Crystal record: Pd4Ag2ZnHg (Pmma)

This crystal was derived from Pd2AgZn (P4/mmm) by making a 2 + 2 superlattice of Zn and Hg (110) planes.

The geometry is from r2SCAN (500 eV cutoff) under symmetry constraints. Values from the hybrid HSE06, PBEsol and the machine-learned potential MACE-MPA-0 follow a separate relaxation.

Computing times, on virtual CPUs of a shared AMD EPYC server
Method | k-points | One run
r2SCAN | 7×5×4 | 1.8 min on 2 CPUs
PBEsol | 7×5×4 | 86 s on 1 CPU
HSE12s | 7×5×4 | 1.7 min on 12 CPUs
HSE06 | 7×5×4 | 71 s on 12 CPUs
MACE-MPA-0 | n/a | under 1 s on 1 CPU
One run is the wall time to compute the 16-atom cell from scratch, at fixed geometry with those k-points, plus any analysis of its bands, orbitals and charges, which differs between methods.

HSE06 tends to make a metal's bands too wide and its moments too large, so a GGA is often nearer to measurement. The density of states is a broadened average over interpolated bands, and can be 20% or more from the value at the Fermi level itself.

The crystal is orthorhombic (Pmma). Its primitive cell in extended XYZ format, in Å:
16
Lattice="0 -4.2811 0 -6.937 0 0 0 0 -8.5862" pbc="T T T"
Hg -3.469 -2.141 -8.573
Hg -3.469 0 -6.453
Zn -3.469 -2.141 -4.303
Zn -3.469 0 -2.136
Pd -1.747 0 -0.089
Pd -1.905 0 -4.213
Pd -1.905 -2.141 -2.227
Pd -1.747 -2.141 -6.351
Pd -5.19 0 -0.089
Pd -5.032 0 -4.213
Pd -5.032 -2.141 -2.227
Pd -5.19 -2.141 -6.351
Ag 0 -2.141 -0.043
Ag 0 -2.141 -4.234
Ag 0 0 -2.205
Ag 0 0 -6.397

At 0 K, MACE-MPA-0 finds no imaginary vibration in a supercell of 32 atoms.

Method | Formation energy (eV/atom) | Volume per atom (Å³) | Bulk modulus (GPa) | Density of states within 0.4 eV of E_F (states/eV per atom)
r2SCAN | −0.257 | 15.94 | n/a | 0.25
HSE06 | −0.366 | 16.13 | n/a | 0.21
PBEsol | −0.238 | 15.49 | n/a | 0.27
MACE-MPA-0 | −0.218 | 16.57 | 116 | n/a

It has no band gap in r2SCAN. It has none in HSE12s or HSE06 either.